Crystal record: Ca4LaCo5 (P21/m)

The starting structure is that of CaCu (P21/m), with Cu replaced by Co, and the Ca on one of its sites replaced by La.

VASP relaxed the atoms and the lattice in PBE, with PBE PAW potentials (Ca_pv, Co, La), a 520 eV cutoff, Gaussian smearing of 0.1 eV and 5×7×2 k-points along the computed cell's own vectors. The spins are collinear and spin–orbit coupling is left out, so no moment has an orbital part. An atom's moment is the part within a sphere round it, so the atoms' moments needn't add up to the cell's. In a test, such moments on V to Ni lay typically 0.2 to 0.4 μB from measured ordered moments. In a test, a search of spin orders like the one below ended with antiparallel spins for three in four known antiferromagnets, and with parallel ones for seven in eight ferromagnets.

Computing times, on virtual CPUs of a shared Intel Xeon server
Method | k-points | Work | Runs | Total CPU time
PBE (VASP) | 5×7×2 | 1 cell of 20 atoms, relaxed | 5 | 18 h
A total includes any relaxation, mostly from another method's geometry, and further runs for band edges, spin states, other properties or references, whose cells and meshes can differ.

The PBE formation energy is against the pure elements, each relaxed by the same method, and has no fitted corrections. In a test on known compounds, such values lay typically 0.05 eV per atom from measured enthalpies, and over 0.18 in one case of ten.

The crystal is monoclinic, P21/m (No. 11), with a = 5.652 Å, b = 3.978 Å, c = 20.125 Å, β = 94.5°. These and the sites are of the conventional cell, and the computed one has 20 atoms.

Element | Site | Position | Spin moment in PBE (μB)
Ca | 2e | 0.3716, 1/4, 0.8713 | −0.09
Ca | 2e | 0.4100, 3/4, 0.3229 | −0.10
Ca | 2e | 0.8940, 1/4, 0.2734 | −0.09
Ca | 2e | 0.1299, 1/4, 0.0714 | −0.10
Co | 2e | 0.1739, 3/4, 0.1906 | 1.11
Co | 2e | 0.1196, 1/4, 0.6022 | 0.87
Co | 2e | 0.7277, 1/4, 0.4150 | 0.86
Co | 2e | 0.3372, 1/4, 0.2092 | 1.07
Co | 2e | 0.5818, 1/4, 0.0096 | 1.15
La | 2e | 0.2355, 1/4, 0.4658 | −0.14

Property | Method and value
Net spin moment of the 20-atom cell | PBE gives 8.27 μB
Formation energy | PBE gives 0.086 eV/atom
Volume | PBE gives 22.55 Å³ per atom

In PBE the state given has parallel spins, and no gap or one of under 0.1 eV. Its spins started with sizes of 2.5 μB on Co. The crystal was first relaxed from a start with parallel spins, and two other patterns of signs were then tried at that geometry. The first state is the one given. The nearest other had antiparallel spins that don't cancel, with a net moment of 3.03 μB for this cell, and lay within 1 meV per atom of Co of it, above or below. So small a difference leaves the true order open. The relaxation kept the symmetry of the atoms and their starting spins. Any distortions of under 0.02 Å were then averaged out.

As the formation energy is positive, the crystal is unstable against its elements in this method.